Orthorhombic GdFe6Al6 from first principles

The starting structure is Materials Project mp-1224928.

VASP relaxed the atoms and the lattice in PBE+U, with PBE PAW potentials (Al, Fe_pv, Gd), a 520 eV cutoff, Gaussian smearing of 0.1 eV, U = 6 eV on Gd f and 6×6×6 k-points along the computed cell's own vectors. The spins are collinear and spin–orbit coupling is left out, so no moment has an orbital part. An atom's moment is the part within a sphere round it, so the atoms' moments needn't add up to the cell's. In a test, such moments on V to Ni lay typically 0.2 to 0.4 μB from measured ordered moments. In a test, a search of spin orders like the one below ended with antiparallel spins for three in four known antiferromagnets, and with parallel ones for seven in eight ferromagnets.

Computing times, on virtual CPUs of a shared Intel Xeon server
Method | k-points | Work | Runs | Total CPU time
PBE+U (VASP) | 6×6×6 | 1 cell of 13 atoms, relaxed | 5 | 4.7 h
A total includes any relaxation, mostly from another method's geometry, and further runs for band edges, spin states, other properties or references, whose cells and meshes can differ.

The PBE+U formation energy is against the pure elements, each relaxed by the same method, and has no fitted corrections. In a test on known compounds, such values lay typically 0.05 eV per atom from measured enthalpies, and over 0.18 in one case of ten. It doesn't show whether the crystal is stable against other compounds.

Property | Method and value
Net spin moment of the 13-atom cell | PBE+U gives 2.91 μB
Formation energy | PBE+U gives −0.371 eV/atom
Volume | PBE+U gives 14.18 Å³ per atom

In PBE+U the state given has antiparallel spins that don't cancel, and no gap or one of under 0.1 eV. Its spins started with sizes of 3 μB on Fe and 7 μB on Gd. The crystal was first relaxed from a start with the spin of Gd opposed to those of the 3d metals, and two other patterns of signs were then tried at that geometry. The first state is the one given. The nearest other had parallel spins, with a net moment of 17.17 μB for this cell, and lay 20 meV per atom of Fe or Gd above it. An order that wasn't tried may lie lower. The relaxation kept the symmetry of the atoms and their starting spins. Any distortions of under 0.02 Å were then averaged out.

The crystal is orthorhombic, Immm (No. 71), with a = 4.995 Å, b = 8.530 Å, c = 8.655 Å. These and the sites are of the conventional cell, and the computed one has 13 atoms.

Element | Site | Position | Spin moment in PBE+U (μB)
Al | 4i | 0, 0, 0.3470 | −0.03
Al | 4g | 0, 0.3381, 0 | −0.03
Al | 4j | 1/2, 0, 0.1937 | −0.04
Fe | 8k | 1/4, 1/4, 1/4 | 1.80
Fe | 4h | 1/2, 0.2408, 0 | 1.89
Gd | 2a | 0, 0, 0 | −7.00